Relaxed structures: Zr2TaC2N

In Zr2TaC2N, every Ta atom was replaced by V or Nb. Each began in the structure of Zr2TaC2N, and the atoms and the lattice relaxed within its symmetry.

Zr2TaC2N (I4/mmm), relaxed in BEEF-vdW (VASP):
{"group": "I4/mmm", "cell": {"a": 3.264, "c": 13.75}, "sites": [["C", "4e", 0, 0, 0.3396], ["N", "2a", 0, 0, 0], ["Ta", "2b", 0, 0, 0.5], ["Zr", "4e", 0, 0, 0.166]]}

Zr2TaC2N (I4/mmm), relaxed in HSE06 (our DFT code):
{"group": "I4/mmm", "cell": {"a": 3.238, "c": 13.684}, "sites": [["C", "4e", 0, 0, 0.3404], ["N", "2a", 0, 0, 0], ["Ta", "2b", 0, 0, 0.5], ["Zr", "4e", 0, 0, 0.1663]]}

Zr2TaC2N (I4/mmm), relaxed in HISS (our DFT code):
{"group": "I4/mmm", "cell": {"a": 3.233, "c": 13.643}, "sites": [["C", "4e", 0, 0, 0.3407], ["N", "2a", 0, 0, 0], ["Ta", "2b", 0, 0, 0.5], ["Zr", "4e", 0, 0, 0.1664]]}

Zr2VC2N (I4/mmm), spin-polarized, unstable to distortion according to a learned potential, relaxed in PBEsol (our DFT code):
{"group": "I4/mmm", "cell": {"a": 3.214, "c": 13.257}, "sites": [["C", "4e", 0, 0, 0.343], ["N", "2a", 0, 0, 0], ["V", "2b", 0, 0, 0.5], ["Zr", "4e", 0, 0, 0.1609]]}

Zr2VC2N (I4/mmm), spin-polarized, unstable to distortion according to a learned potential, relaxed in BEEF-vdW (VASP):
{"group": "I4/mmm", "cell": {"a": 3.271, "c": 13.361}, "sites": [["C", "4e", 0, 0, 0.3427], ["N", "2a", 0, 0, 0], ["V", "2b", 0, 0, 0.5], ["Zr", "4e", 0, 0, 0.1607]]}

Zr2VC2N (I4/mmm), spin-polarized, unstable to distortion according to a learned potential, relaxed in HSE06 (our DFT code):
{"group": "I4/mmm", "cell": {"a": 3.253, "c": 13.241}, "sites": [["C", "4e", 0, 0, 0.3437], ["N", "2a", 0, 0, 0], ["V", "2b", 0, 0, 0.5], ["Zr", "4e", 0, 0, 0.1603]]}

Zr2NbC2N (I4/mmm), relaxed in PBEsol (our DFT code):
{"group": "I4/mmm", "cell": {"a": 3.238, "c": 13.628}, "sites": [["C", "4e", 0, 0, 0.3383], ["N", "2a", 0, 0, 0], ["Nb", "2b", 0, 0, 0.5], ["Zr", "4e", 0, 0, 0.1648]]}

Zr2NbC2N (I4/mmm), relaxed in BEEF-vdW (VASP):
{"group": "I4/mmm", "cell": {"a": 3.271, "c": 13.748}, "sites": [["C", "4e", 0, 0, 0.3383], ["N", "2a", 0, 0, 0], ["Nb", "2b", 0, 0, 0.5], ["Zr", "4e", 0, 0, 0.165]]}

Zr2NbC2N (I4/mmm), relaxed in HSE06 (our DFT code):
{"group": "I4/mmm", "cell": {"a": 3.246, "c": 13.656}, "sites": [["C", "4e", 0, 0, 0.339], ["N", "2a", 0, 0, 0], ["Nb", "2b", 0, 0, 0.5], ["Zr", "4e", 0, 0, 0.1649]]}

Zr2NbC2N (I4/mmm), relaxed in HISS (our DFT code):
{"group": "I4/mmm", "cell": {"a": 3.242, "c": 13.618}, "sites": [["C", "4e", 0, 0, 0.3394], ["N", "2a", 0, 0, 0], ["Nb", "2b", 0, 0, 0.5], ["Zr", "4e", 0, 0, 0.165]]}

Zr2VC2N (I4/mmm), held on the lattice of Zr2TaC2N, spin-polarized, relaxed in r2SCAN (our DFT code):
{"group": "I4/mmm", "cell": {"a": 3.258, "c": 13.713}, "sites": [["C", "4e", 0, 0, 0.343], ["N", "2a", 0, 0, 0], ["V", "2b", 0, 0, 0.5], ["Zr", "4e", 0, 0, 0.159]]}

Zr2VC2N (I4/mmm), held on the lattice of Zr2TaC2N, spin-polarized, relaxed in PBEsol (our DFT code):
{"group": "I4/mmm", "cell": {"a": 3.231, "c": 13.631}, "sites": [["C", "4e", 0, 0, 0.3438], ["N", "2a", 0, 0, 0], ["V", "2b", 0, 0, 0.5], ["Zr", "4e", 0, 0, 0.1594]]}

Zr2VC2N (I4/mmm), held on the lattice of Zr2TaC2N, spin-polarized, relaxed in BEEF-vdW (VASP):
{"group": "I4/mmm", "cell": {"a": 3.265, "c": 13.75}, "sites": [["C", "4e", 0, 0, 0.3432], ["N", "2a", 0, 0, 0], ["V", "2b", 0, 0, 0.5], ["Zr", "4e", 0, 0, 0.1594]]}
